Relaxed structures from a DFT study of interstitial Cu in Dy2O3 (Ia-3)

They can include metastable forms and reference structures, such as a clean host or a free molecule. Learned potentials proposed many of the starting structures, and made any amorphous part.

A periodic cell (CuDy32O48, charge +2, atomic moments summing to 1 μB), relaxed in r2SCAN:
81
Lattice="0 0 -10.5989 0 10.5989 0 10.5989 0 0" pbc="T T T"
O 3.803 1.373 -9.574
O 6.78 3.909 -9.57
O 1.474 6.689 -9.553
O 9.102 9.221 -9.512
O 9.619 1.381 -9.192
O 1.015 3.822 -9.248
O 6.317 6.784 -9.234
O 4.24 9.102 -9.237
O 6.631 1.067 -9.139
O 3.9 4.252 -9.123
O 9.191 6.294 -9.125
O 1.335 9.594 -9.04
Dy 5.272 2.678 -8.308
Dy 10.548 7.786 -8.298
Dy 2.309 5.292 -7.957
Dy 7.557 5.291 -7.958
Dy 3.13 10.594 -7.956
Dy 8.095 10.593 -7.963
Cu 0.169 10.582 -7.938
Dy 10.548 2.794 -7.624
Dy 5.272 7.907 -7.606
O 1.341 1.002 -6.872
O 9.191 4.289 -6.791
O 3.899 6.333 -6.791
O 6.634 9.518 -6.779
O 4.244 1.483 -6.676
O 6.318 3.8 -6.681
O 1.013 6.763 -6.67
O 9.63 9.212 -6.731
O 9.108 1.36 -6.406
O 1.475 3.896 -6.365
O 6.781 6.676 -6.346
O 3.803 9.212 -6.339
Dy 2.674 2.331 -5.292
Dy 7.914 2.989 -5.307
Dy 5.286 5.304 -5.299
Dy 10.585 5.289 -5.272
Dy 2.627 7.605 -5.3
Dy 7.935 8.28 -5.303
Dy 5.278 10.577 -5.269
Dy 10.532 0.034 -5.122
O 6.791 1.355 -4.276
O 3.786 3.917 -4.269
O 9.093 6.67 -4.267
O 1.463 9.241 -4.252
O 1.06 1.526 -3.941
O 9.529 3.786 -3.939
O 4.232 6.791 -3.931
O 6.351 9.074 -3.938
O 3.923 1.047 -3.802
O 6.66 4.246 -3.821
O 1.359 6.335 -3.806
O 9.201 9.535 -3.782
Dy 5.296 2.656 -2.995
Dy 10.591 7.91 -2.991
Dy 2.981 5.292 -2.657
Dy 8.267 5.292 -2.659
Dy 2.327 10.592 -2.656
Dy 7.563 10.591 -2.658
Dy 10.588 2.674 -2.322
Dy 5.293 7.928 -2.322
O 9.199 1.047 -1.535
O 1.358 4.248 -1.512
O 6.657 6.338 -1.499
O 3.922 9.538 -1.512
O 6.347 1.507 -1.379
O 4.233 3.793 -1.385
O 9.527 6.797 -1.378
O 1.058 9.061 -1.37
O 1.464 1.345 -1.063
O 9.091 3.915 -1.05
O 3.784 6.669 -1.044
O 6.787 9.228 -1.041
Dy 10.53 10.557 -0.181
Dy 5.276 0.006 -0.046
Dy 7.932 2.305 -0.017
Dy 2.628 2.98 -0.017
Dy 5.285 5.282 -0.017
Dy 10.585 5.294 -0.046
Dy 7.912 7.595 -0.01
Dy 2.673 8.255 -0.024

A periodic cell (CuDy32O48, charge +1), relaxed in r2SCAN:
81
Lattice="0 0 -10.5989 0 10.5989 0 10.5989 0 0" pbc="T T T"
O 3.817 1.392 -9.569
O 6.795 3.932 -9.568
O 1.531 6.709 -9.575
O 9.122 9.244 -9.571
O 9.588 1.496 -9.232
O 0.982 3.901 -9.188
O 6.347 6.793 -9.234
O 4.287 9.12 -9.236
O 6.696 1.057 -9.115
O 3.947 4.248 -9.127
O 9.235 6.391 -9.14
O 1.41 9.602 -9.129
Dy 5.316 2.637 -8.306
Dy 0.042 8.062 -8.327
Dy 3.035 0.007 -7.957
Dy 8.299 0.009 -7.958
Dy 2.406 5.301 -7.956
Dy 7.517 5.305 -7.958
Cu 10.263 5.333 -7.931
Dy 0.045 2.558 -7.595
Dy 5.317 7.974 -7.609
O 1.41 1.014 -6.789
O 9.242 4.219 -6.772
O 3.946 6.366 -6.793
O 6.698 9.555 -6.8
O 4.29 1.49 -6.68
O 6.347 3.817 -6.681
O 0.974 6.707 -6.73
O 9.588 9.122 -6.684
O 9.123 1.372 -6.347
O 1.547 3.907 -6.343
O 6.796 6.678 -6.347
O 3.817 9.221 -6.346
Dy 0.02 0.001 -5.287
Dy 2.69 2.299 -5.299
Dy 7.945 2.977 -5.294
Dy 5.313 5.309 -5.287
Dy 2.66 7.606 -5.312
Dy 7.983 8.283 -5.313
Dy 5.324 10.591 -5.299
Dy 0.064 5.248 -5.182
O 6.813 1.374 -4.262
O 3.826 3.932 -4.254
O 9.139 6.654 -4.263
O 1.519 9.225 -4.269
O 1.067 1.504 -3.931
O 9.545 3.777 -3.916
O 4.253 6.819 -3.947
O 6.381 9.099 -3.94
O 3.956 1.042 -3.806
O 6.68 4.257 -3.81
O 1.402 6.354 -3.795
O 9.247 9.555 -3.81
Dy 5.317 2.644 -2.991
Dy 0.016 7.973 -3
Dy 2.333 0.008 -2.659
Dy 7.629 0.005 -2.658
Dy 3.028 5.306 -2.657
Dy 8.286 5.307 -2.657
Dy 0.014 2.641 -2.313
Dy 5.314 7.968 -2.328
O 9.245 1.057 -1.506
O 1.399 4.261 -1.52
O 6.679 6.356 -1.508
O 3.955 9.57 -1.512
O 6.379 1.512 -1.378
O 4.254 3.793 -1.372
O 9.545 6.833 -1.397
O 1.067 9.112 -1.385
O 9.133 3.956 -1.054
O 3.825 6.68 -1.059
O 6.81 9.237 -1.056
O 1.518 1.389 -1.049
Dy 0.06 5.359 -0.121
Dy 0.019 0.017 -0.031
Dy 5.322 0.02 -0.017
Dy 7.98 2.328 -0.004
Dy 2.659 3.007 -0.006
Dy 5.315 5.301 -0.031
Dy 7.944 7.635 -0.023
Dy 2.687 8.314 -0.019

A periodic cell (CuDy32O48, charge +3, net moment 2 μB), relaxed in HSE06:
81
Lattice="0 0 -10.5989 0 10.5989 0 10.5989 0 0" pbc="T T T"
O 3.803 1.384 -9.564
O 6.768 3.946 -9.605
O 1.498 6.668 -9.53
O 4.207 9.085 -9.255
O 8.913 9.164 -9.339
O 9.531 1.498 -9.229
O 1.052 3.793 -9.214
O 6.563 6.988 -9.16
O 6.643 1.091 -9.086
O 3.932 4.298 -9.117
O 1.353 9.605 -9.13
O 9.161 6.562 -8.907
Dy 5.258 2.672 -8.298
Dy 0.186 7.976 -8.243
Dy 2.985 0.029 -7.969
Dy 7.653 5.113 -7.975
Dy 8.244 0.184 -7.921
Dy 2.314 5.268 -7.928
Cu 7.949 7.948 -7.949
Dy 5.112 7.92 -7.654
Dy 0.04 2.625 -7.599
O 6.736 9.334 -6.989
O 1.366 0.999 -6.779
O 9.254 4.207 -6.811
O 3.945 6.291 -6.767
O 4.247 1.504 -6.683
O 6.366 3.799 -6.668
O 9.335 8.908 -6.737
O 6.983 6.732 -6.557
O 1.091 6.811 -6.642
O 3.8 9.228 -6.366
O 9.129 1.352 -6.292
O 1.496 3.914 -6.334
Dy 0.021 0.001 -5.256
Dy 5.256 0.021 -5.298
Dy 2.642 2.299 -5.297
Dy 7.969 2.983 -5.268
Dy 0.003 5.294 -5.296
Dy 5.299 5.256 -5.277
Dy 2.673 7.599 -5.257
Dy 7.92 8.243 -5.114
O 6.779 1.365 -4.299
O 3.826 3.929 -4.277
O 9.086 6.642 -4.207
O 1.504 9.214 -4.247
O 1.021 1.471 -3.929
O 9.564 3.803 -3.914
O 4.299 6.779 -3.932
O 6.292 9.13 -3.946
O 3.929 1.02 -3.826
O 6.683 4.247 -3.793
O 1.384 6.333 -3.803
O 9.229 9.529 -3.801
Dy 5.298 2.642 -2.999
Dy 0.029 7.927 -2.983
Dy 7.601 0.04 -2.673
Dy 2.998 5.298 -2.656
Dy 2.3 -0.001 -2.642
Dy 8.297 5.258 -2.625
Dy 0 2.655 -2.3
Dy 5.269 7.969 -2.314
O 9.215 1.05 -1.505
O 1.369 4.276 -1.472
O 6.668 6.366 -1.497
O 3.915 9.563 -1.495
O 6.333 1.494 -1.384
O 4.278 3.826 -1.369
O 9.605 6.766 -1.352
O 1 9.117 -1.366
O 3.794 6.682 -1.051
O 6.811 9.254 -1.091
O 1.473 1.369 -1.021
O 9.118 3.932 -0.999
Dy 7.977 7.654 -0.185
Dy 0 0.041 -0.021
Dy 5.296 0.003 -0.002
Dy 7.928 2.313 -0.03
Dy 2.656 2.998 -0.001
Dy 0.043 5.276 -0.001
Dy 5.277 5.296 -0.042
Dy 2.625 8.296 -0.041

A periodic cell (CuDy32O48, charge +2, net moment 1 μB), relaxed in HSE06:
81
Lattice="0 0 -10.5989 0 10.5989 0 10.5989 0 0" pbc="T T T"
Dy 2.659 3.002 -10.594
Dy 0.026 5.284 -10.59
Dy 5.3 10.594 -10.596
O 3.807 1.38 -9.563
O 6.781 3.94 -9.575
O 1.486 6.679 -9.54
O 9.068 9.268 -9.515
O 9.55 1.543 -9.245
O 1.045 3.804 -9.215
O 6.481 6.909 -9.178
O 4.224 9.08 -9.244
O 6.658 1.075 -9.09
O 3.936 4.297 -9.106
O 1.392 9.615 -9.143
O 9.114 6.608 -8.865
Dy 5.268 2.661 -8.3
Dy 0.164 8.015 -8.264
Dy 2.999 0.02 -7.965
Dy 8.299 0.142 -7.978
Dy 7.598 5.155 -7.919
Dy 2.3 5.277 -7.932
Cu 7.949 7.948 -7.949
Dy 0.031 2.636 -7.597
Dy 5.134 7.881 -7.633
O 6.784 9.288 -7.032
O 1.363 1 -6.791
O 9.239 4.222 -6.807
O 3.907 6.281 -6.754
O 4.254 1.492 -6.682
O 6.347 3.754 -6.652
O 1.075 6.816 -6.653
O 9.416 8.987 -6.719
O 6.83 6.628 -6.382
O 3.812 9.217 -6.357
O 9.116 1.357 -6.322
O 1.492 3.917 -6.334
Dy 5.272 0.014 -5.306
Dy 2.64 2.295 -5.303
Dy 7.965 2.974 -5.267
Dy 5.302 5.263 -5.276
Dy 10.597 5.302 -5.301
Dy 2.66 7.594 -5.258
Dy 10.595 10.576 -5.284
Dy 7.923 8.229 -5.162
O 6.784 1.355 -4.289
O 1.491 9.214 -4.256
O 3.795 3.905 -4.241
O 9.097 6.648 -4.21
O 6.31 9.117 -3.958
O 1.022 1.474 -3.941
O 9.565 3.807 -3.92
O 4.276 6.775 -3.92
O 3.94 1.001 -3.842
O 6.676 4.23 -3.778
O 1.376 6.33 -3.798
O 9.22 9.523 -3.795
Dy 5.29 2.638 -2.99
Dy 0.023 7.932 -2.979
Dy 2.301 0 -2.655
Dy 7.606 0.03 -2.667
Dy 2.997 5.297 -2.643
Dy 8.291 5.267 -2.631
Dy 0.008 2.659 -2.308
Dy 5.275 7.964 -2.319
O 9.221 1.067 -1.521
O 1.359 4.296 -1.455
O 6.677 6.373 -1.503
O 3.922 9.566 -1.5
O 6.333 1.49 -1.378
O 4.277 3.823 -1.357
O 1.022 9.121 -1.378
O 9.587 6.779 -1.34
O 1.503 1.392 -1.057
O 6.801 9.248 -1.088
O 9.113 3.942 -1.009
O 3.807 6.682 -1.042
Dy 7.974 7.667 -0.136
Dy 10.596 0.034 -0.023
Dy 7.932 2.323 -0.031
Dy 5.302 5.319 -0.014
Dy 2.639 8.302 -0.04

A periodic cell (CuDy32O48, charge +1), relaxed in HSE06:
81
Lattice="0 0 -10.5989 0 10.5989 0 10.5989 0 0" pbc="T T T"
O 3.799 1.364 -9.568
O 6.785 3.909 -9.567
O 1.479 6.655 -9.569
O 9.057 9.195 -9.565
O 9.616 1.4 -9.193
O 1.01 3.802 -9.234
O 6.307 6.778 -9.238
O 4.252 9.104 -9.234
O 6.65 1.053 -9.123
O 3.902 4.243 -9.114
O 9.187 6.293 -9.128
O 1.363 9.506 -9.139
Dy 5.281 2.662 -8.305
Dy 10.549 7.836 -8.328
Dy 2.301 5.292 -7.956
Dy 7.561 5.293 -7.957
Dy 3.078 10.592 -7.959
Dy 8.192 10.593 -7.959
Cu 0.328 10.564 -7.931
Dy 10.551 2.74 -7.594
Dy 5.283 7.925 -7.612
O 1.36 1.079 -6.775
O 9.189 4.288 -6.79
O 3.902 6.344 -6.802
O 6.652 9.533 -6.792
O 4.252 1.481 -6.681
O 6.307 3.807 -6.678
O 1.008 6.782 -6.683
O 9.624 9.191 -6.725
O 9.048 1.386 -6.352
O 1.479 3.928 -6.348
O 6.786 6.678 -6.347
O 3.8 9.222 -6.348
Dy 2.658 2.324 -5.294
Dy 7.908 2.998 -5.302
Dy 5.279 5.312 -5.299
Dy 10.582 5.297 -5.286
Dy 2.615 7.619 -5.313
Dy 7.947 8.292 -5.316
Dy 5.286 10.588 -5.284
Dy 10.529 0.062 -5.177
O 6.777 1.366 -4.257
O 3.79 3.929 -4.262
O 9.081 6.672 -4.269
O 1.46 9.249 -4.266
O 1.057 1.528 -3.916
O 9.531 3.791 -3.935
O 4.219 6.804 -3.942
O 6.348 9.075 -3.949
O 3.923 1.044 -3.805
O 6.644 4.259 -3.805
O 1.354 6.343 -3.809
O 9.199 9.544 -3.79
Dy 5.288 2.655 -2.987
Dy 10.585 7.925 -3
Dy 2.971 5.292 -2.659
Dy 8.267 5.293 -2.659
Dy 2.315 10.593 -2.656
Dy 7.567 10.592 -2.657
Dy 10.585 2.661 -2.314
Dy 5.287 7.93 -2.329
O 9.2 1.04 -1.525
O 1.354 4.244 -1.508
O 6.645 6.327 -1.512
O 3.922 9.541 -1.511
O 6.346 1.509 -1.368
O 4.22 3.783 -1.376
O 9.529 6.793 -1.382
O 1.057 9.059 -1.397
O 3.79 6.657 -1.056
O 6.777 9.22 -1.06
O 1.462 1.338 -1.049
O 9.08 3.914 -1.049
Dy 10.531 10.528 -0.127
Dy 7.944 2.295 -0.001
Dy 2.618 2.968 -0.005
Dy 5.279 5.275 -0.019
Dy 10.58 5.286 -0.032
Dy 7.908 7.589 -0.014
Dy 2.659 8.261 -0.022
Dy 5.287 10.595 -0.03

A periodic cell (CuDy32O48, charge -1), relaxed in HSE06:
81
Lattice="0 0 -10.5989 0 10.5989 0 10.5989 0 0" pbc="T T T"
Dy 2.68 2.97 -10.571
Dy 0.236 5.458 -10.596
Dy 8.007 7.613 -10.578
Dy 2.694 8.268 -10.592
Dy 5.266 10.506 -10.568
Dy 0.02 10.59 -10.58
O 3.806 1.344 -9.523
O 9.137 9.243 -9.527
O 6.916 3.847 -9.384
O 1.617 6.733 -9.423
O 9.567 1.453 -9.22
O 1.143 3.856 -9.209
O 6.41 6.735 -9.246
O 4.238 9.052 -9.191
O 6.644 0.965 -9.085
O 4.021 4.236 -9.116
O 1.403 9.59 -9.102
O 9.333 6.444 -9.023
Dy 5.33 2.641 -8.258
Dy 0.067 7.988 -8.216
Dy 3.007 0.001 -7.912
Dy 8.329 0.003 -7.928
Dy 2.4 5.288 -7.914
Dy 7.7 5.316 -7.916
Dy 0.017 2.679 -7.661
Dy 5.353 7.935 -7.626
O 1.395 1.069 -6.781
O 3.963 6.392 -6.804
O 6.701 9.556 -6.787
O 6.375 3.795 -6.675
O 9.295 4.261 -6.748
O 4.28 1.508 -6.645
O 1.087 6.793 -6.614
O 9.596 9.134 -6.634
O 6.834 6.686 -6.352
O 9.144 1.39 -6.349
O 1.551 3.929 -6.319
O 3.849 9.241 -6.322
Dy 0.023 0.044 -5.277
Dy 5.327 0.034 -5.265
Dy 7.987 3.01 -5.305
Dy 0.051 5.292 -5.252
Dy 5.311 5.3 -5.343
Dy 2.69 7.634 -5.28
Dy 7.979 8.288 -5.297
Dy 2.711 2.319 -5.249
O 9.139 6.681 -4.276
O 6.864 1.39 -4.237
O 3.87 3.935 -4.242
O 1.535 9.262 -4.249
O 6.734 4.364 -4.001
O 1.067 1.534 -3.883
O 4.276 6.796 -3.929
O 6.366 9.092 -3.931
O 3.968 1.044 -3.776
O 9.568 3.801 -3.837
O 1.409 6.362 -3.772
O 9.259 9.56 -3.798
Dy 0.022 7.954 -2.998
Dy 5.504 2.774 -2.875
Dy 3.022 5.287 -2.653
Dy 8.209 5.288 -2.657
Dy 7.6 10.544 -2.658
Dy 2.359 0.016 -2.635
Dy 0.03 2.631 -2.275
Dy 5.306 7.947 -2.307
O 9.21 1.063 -1.504
O 1.348 4.264 -1.5
O 6.724 6.501 -1.535
O 3.923 9.516 -1.481
O 6.21 1.23 -1.416
O 4.144 3.761 -1.387
O 6.949 3.788 -1.414
O 9.625 6.815 -1.362
O 1.073 9.085 -1.359
O 1.511 1.363 -1.028
O 3.849 6.62 -1.039
O 6.829 9.209 -0.999
Dy 5.498 5.126 -0.153
Dy 7.779 2.087 -0.064
Cu 8.449 4.449 -0.086

A periodic cell (CuDy32O48, charge -2, net moment 1 μB), relaxed in HSE06:
81
Lattice="0 0 -10.5989 0 10.5989 0 10.5989 0 0" pbc="T T T"
Dy 2.681 2.989 -10.568
Dy 0.157 5.45 -10.554
Dy 8.014 7.539 -10.578
Dy 2.689 8.263 -10.598
Dy 5.284 10.489 -10.56
Dy 0.01 10.577 -10.594
O 3.807 1.346 -9.529
O 9.141 9.233 -9.531
O 6.879 3.764 -9.378
O 1.613 6.733 -9.425
O 9.575 1.431 -9.213
O 1.143 3.852 -9.192
O 6.363 6.755 -9.239
O 4.229 9.049 -9.186
O 6.641 0.94 -9.07
O 4.015 4.239 -9.116
O 1.418 9.613 -9.124
O 9.369 6.514 -8.891
Dy 5.321 2.636 -8.261
Dy 0.098 8.022 -8.19
Dy 7.71 5.305 -7.984
Dy 3.009 0.005 -7.919
Dy 2.4 5.292 -7.92
Dy 8.333 10.588 -7.935
Dy 0.011 2.672 -7.663
Dy 5.354 7.929 -7.621
O 1.393 1.065 -6.779
O 9.289 4.253 -6.759
O 3.965 6.387 -6.798
O 6.704 9.549 -6.784
O 6.367 3.79 -6.673
O 4.269 1.504 -6.639
O 1.103 6.798 -6.606
O 9.6 9.145 -6.617
O 6.845 6.675 -6.367
O 9.14 1.389 -6.348
O 1.549 3.927 -6.319
O 3.847 9.246 -6.323
Dy 5.333 0.038 -5.273
Dy 0.017 0.057 -5.264
Dy 7.987 3.021 -5.307
Dy 0.04 5.294 -5.261
Dy 5.332 5.3 -5.342
Dy 2.695 7.633 -5.281
Dy 7.981 8.274 -5.3
Dy 2.709 2.322 -5.247
O 9.146 6.679 -4.273
O 1.546 9.274 -4.255
O 6.868 1.388 -4.241
O 3.873 3.936 -4.243
O 6.749 4.363 -3.995
O 1.069 1.542 -3.88
O 4.27 6.795 -3.939
O 6.363 9.095 -3.947
O 3.97 1.04 -3.782
O 9.584 3.799 -3.848
O 1.413 6.358 -3.785
O 9.257 9.558 -3.801
Dy 0.032 7.955 -3.01
Dy 5.507 2.772 -2.875
Dy 7.596 10.527 -2.652
Dy 2.357 0.03 -2.629
Dy 3.019 5.291 -2.642
Dy 8.224 5.282 -2.603
Dy 0.026 2.651 -2.252
Dy 5.285 7.965 -2.327
O 6.682 6.528 -1.631
O 9.213 1.042 -1.517
O 1.344 4.284 -1.48
O 3.914 9.535 -1.469
O 6.202 1.214 -1.425
O 4.149 3.765 -1.39
O 6.937 3.76 -1.43
O 9.683 6.865 -1.369
O 1.087 9.1 -1.375
O 3.844 6.632 -1.051
O 1.508 1.376 -1.024
O 6.83 9.19 -0.999
Dy 5.556 5.13 -0.17
Dy 7.79 2.074 -0.066
Cu 8.39 4.479 -0.073

A periodic cell (CuDy32O48, charge -3), relaxed in HSE06:
81
Lattice="0 0 -10.5989 0 10.5989 0 10.5989 0 0" pbc="T T T"
Dy 2.684 3.009 -10.569
Dy 8.012 7.5 -10.576
Dy 5.293 10.48 -10.558
Dy 0.08 5.436 -10.524
O 3.806 1.347 -9.534
O 9.148 9.229 -9.529
O 6.856 3.694 -9.374
O 1.61 6.731 -9.427
O 9.578 1.413 -9.208
O 1.146 3.847 -9.178
O 6.323 6.79 -9.234
O 4.22 9.051 -9.181
O 6.638 0.915 -9.06
O 4.011 4.243 -9.11
O 1.427 9.628 -9.138
O 9.386 6.551 -8.808
Dy 5.313 2.632 -8.264
Dy 0.118 8.04 -8.18
Dy 7.717 5.301 -8.053
Dy 3.01 0.009 -7.924
Dy 2.4 5.295 -7.927
Dy 8.336 10.577 -7.937
Dy 0.005 2.671 -7.669
Dy 5.352 7.928 -7.612
O 1.388 1.061 -6.78
O 9.285 4.248 -6.772
O 3.965 6.385 -6.792
O 6.706 9.548 -6.779
O 6.356 3.784 -6.671
O 4.26 1.499 -6.635
O 1.113 6.804 -6.601
O 9.605 9.149 -6.605
O 6.847 6.675 -6.375
O 9.136 1.387 -6.347
O 1.548 3.927 -6.32
O 3.84 9.252 -6.321
Dy 5.337 0.043 -5.277
Dy 0.012 0.066 -5.254
Dy 7.988 3.033 -5.311
Dy 0.03 5.295 -5.27
Dy 5.351 5.301 -5.34
Dy 2.698 7.631 -5.279
Dy 7.984 8.261 -5.302
Dy 2.706 2.326 -5.245
O 9.154 6.678 -4.271
O 1.55 9.278 -4.257
O 6.871 1.388 -4.248
O 3.877 3.936 -4.245
O 6.761 4.362 -3.989
O 6.362 9.098 -3.958
O 1.075 1.542 -3.883
O 9.604 3.791 -3.868
O 4.269 6.797 -3.946
O 3.971 1.037 -3.784
O 1.418 6.353 -3.792
O 9.256 9.554 -3.802
Dy 0.035 7.95 -3.018
Dy 5.512 2.774 -2.874
Dy 7.593 10.521 -2.651
Dy 2.353 0.04 -2.625
Dy 3.022 5.292 -2.633
Dy 8.247 5.263 -2.544
Dy 5.273 7.976 -2.338
Dy 0.027 2.675 -2.232
O 6.659 6.542 -1.694
O 9.22 1.023 -1.528
O 1.358 4.294 -1.467
O 3.907 9.548 -1.462
O 6.195 1.203 -1.434
O 6.936 3.733 -1.437
O 4.159 3.769 -1.392
O 9.714 6.891 -1.369
O 1.093 9.107 -1.385
O 3.838 6.646 -1.063
O 1.51 1.384 -1.019
O 6.826 9.183 -1.009
Dy 5.612 5.14 -0.175
Dy 7.804 2.067 -0.073
Cu 8.341 4.511 -0.055
Dy 2.685 8.258 -0.002
Dy 0.005 10.571 -0.004

A periodic cell (CuDy32O48, net moment 1 μB), relaxed in HSE06:
81
Lattice="0 0 -10.5989 0 10.5989 0 10.5989 0 0" pbc="T T T"
O 3.804 1.363 -9.576
O 6.743 3.943 -9.572
O 1.468 6.62 -9.583
O 9.054 9.214 -9.589
O 9.367 1.681 -9.297
O 1.023 3.79 -9.234
O 6.32 6.783 -9.239
O 4.28 9.085 -9.24
O 6.614 1.045 -9.131
O 3.899 4.244 -9.114
O 9.184 6.297 -9.131
O 1.452 9.39 -9.076
Dy 5.284 2.655 -8.307
Dy 10.55 7.843 -8.315
Dy 8.257 0.043 -7.985
Dy 2.294 5.277 -7.958
Dy 7.572 5.28 -7.961
Dy 3.114 10.585 -7.955
Cu 0.446 10.553 -7.922
Dy 10.556 2.658 -7.637
Dy 5.308 7.933 -7.61
O 9.202 4.264 -6.804
O 3.909 6.342 -6.811
O 6.679 9.549 -6.804
O 1.45 1.005 -6.667
O 4.28 1.49 -6.673
O 6.313 3.806 -6.681
O 1.018 6.769 -6.688
O 9.602 9.118 -6.679
O 1.481 3.904 -6.356
O 9.062 1.384 -6.314
O 6.796 6.667 -6.349
O 3.831 9.21 -6.336
Dy 2.654 2.306 -5.284
Dy 7.92 3.002 -5.307
Dy 5.276 5.307 -5.309
Dy 10.59 5.278 -5.302
Dy 2.617 7.617 -5.319
Dy 7.955 8.292 -5.323
Dy 5.311 10.592 -5.293
Dy 10.534 0.042 -5.183
O 6.787 1.37 -4.256
O 3.79 3.936 -4.264
O 9.1 6.672 -4.275
O 1.471 9.233 -4.241
O 1.042 1.52 -3.897
O 9.531 3.797 -3.941
O 4.219 6.801 -3.95
O 6.343 9.079 -3.947
O 3.918 1.033 -3.803
O 6.643 4.262 -3.811
O 1.355 6.342 -3.813
O 9.202 9.53 -3.779
Dy 5.277 2.65 -3.006
Dy 10.59 7.935 -2.979
Dy 2.965 5.288 -2.663
Dy 8.264 5.313 -2.678
Dy 7.577 10.586 -2.652
Dy 2.294 10.594 -2.634
Dy 10.568 2.658 -2.311
Dy 5.277 7.936 -2.334
O 9.19 1.051 -1.527
O 1.35 4.244 -1.508
O 6.637 6.334 -1.517
O 3.904 9.528 -1.51
O 6.281 1.461 -1.415
O 4.228 3.788 -1.38
O 9.532 6.788 -1.38
O 1.021 9.102 -1.354
O 9.058 3.944 -1.09
O 3.776 6.656 -1.072
O 6.771 9.207 -1.069
O 1.458 1.361 -1.042
Dy 7.859 2.36 -0.066
Dy 10.525 0.023 -0.025
Dy 2.619 2.967 0
Dy 5.257 5.3 -0.013
Dy 10.569 5.267 -0.022
Dy 7.916 7.593 -0.02
Dy 2.639 8.258 -0.016
Dy 5.29 10.581 -0.026

A periodic cell (CuDy32O48, charge +3, net moment 2 μB), relaxed in DD-RSH-CAM:
81
Lattice="0 0 -10.5989 0 10.5989 0 10.5989 0 0" pbc="T T T"
O 3.805 1.385 -9.563
O 6.765 3.953 -9.606
O 1.494 6.667 -9.53
O 4.197 9.088 -9.257
O 8.873 9.155 -9.323
O 9.529 1.497 -9.229
O 1.052 3.794 -9.212
O 6.644 1.101 -9.09
O 3.932 4.299 -9.122
O 6.591 7.035 -9.14
O 1.35 9.606 -9.133
O 9.146 6.592 -8.861
Dy 5.257 2.673 -8.298
Dy 0.189 7.973 -8.236
Dy 2.985 0.031 -7.97
Dy 7.658 5.114 -7.971
Dy 8.239 0.183 -7.925
Dy 2.314 5.266 -7.927
Cu 7.949 7.948 -7.949
Dy 5.11 7.922 -7.662
Dy 0.041 2.624 -7.599
O 6.751 9.305 -7.035
O 1.366 0.998 -6.775
O 9.254 4.197 -6.807
O 3.949 6.29 -6.764
O 9.306 8.86 -6.757
O 4.246 1.503 -6.685
O 6.368 3.8 -6.668
O 7.022 6.741 -6.573
O 1.101 6.808 -6.64
O 3.804 9.229 -6.367
O 9.132 1.344 -6.291
O 1.493 3.913 -6.334
Dy 5.25 0.022 -5.297
Dy 2.644 2.302 -5.298
Dy 7.97 2.981 -5.267
Dy 0.001 5.294 -5.296
Dy 5.3 5.253 -5.277
Dy 2.676 7.601 -5.254
Dy 0.022 0.004 -5.249
Dy 7.921 8.233 -5.112
O 6.774 1.365 -4.298
O 3.83 3.928 -4.275
O 9.091 6.641 -4.197
O 1.501 9.214 -4.245
O 6.29 9.133 -3.953
O 1.027 1.469 -3.926
O 9.562 3.805 -3.91
O 4.301 6.775 -3.931
O 3.927 1.024 -3.828
O 6.686 4.242 -3.794
O 1.385 6.335 -3.807
O 9.23 9.528 -3.807
Dy 5.297 2.643 -2.997
Dy 0.03 7.926 -2.982
Dy 7.601 0.039 -2.676
Dy 2.996 5.298 -2.657
Dy 2.302 0 -2.641
Dy 8.297 5.258 -2.623
Dy 0.002 2.654 -2.302
Dy 5.268 7.97 -2.315
O 9.212 1.055 -1.504
O 1.372 4.273 -1.47
O 6.668 6.367 -1.491
O 3.914 9.561 -1.491
O 6.335 1.492 -1.388
O 4.272 3.828 -1.372
O 0.998 9.121 -1.367
O 9.608 6.763 -1.345
O 3.797 6.682 -1.053
O 6.806 9.255 -1.102
O 1.468 1.369 -1.023
O 9.123 3.932 -1
Dy 7.976 7.663 -0.186
Dy 5.297 0.003 -0.002
Dy 10.597 0.044 -0.022
Dy 7.927 2.316 -0.031
Dy 2.655 2.996 0
Dy 0.049 5.275 -0.001
Dy 5.276 5.293 -0.049
Dy 2.622 8.295 -0.044
